Relaxed structures: In3Al3P5As

In In3Al3P5As, every In atom was replaced by Ga or Sb. Each began in the structure of In3Al3P5As, and the atoms and the lattice relaxed within its symmetry.

Ga3Al3P5As (P3m1), held on the lattice of In3Al3P5As, relaxed in PBEsol (VASP):
{"group": "P3m1", "cell": {"a": 4.021, "c": 19.913}, "sites": [["Al", "1a", 0, 0, 0.3324], ["Al", "1a", 0, 0, 0.6623], ["Al", "1c", "2/3", "1/3", 0.1673], ["As", "1a", 0, 0, 0.7918], ["Ga", "1a", 0, 0, 0.0026], ["Ga", "1c", "2/3", "1/3", 0.4979], ["Ga", "1c", "2/3", "1/3", 0.8379], ["P", "1a", 0, 0, 0.1265], ["P", "1a", 0, 0, 0.4566], ["P", "1c", "2/3", "1/3", 0.2914], ["P", "1c", "2/3", "1/3", 0.6219], ["P", "1c", "2/3", "1/3", 0.9615]]}
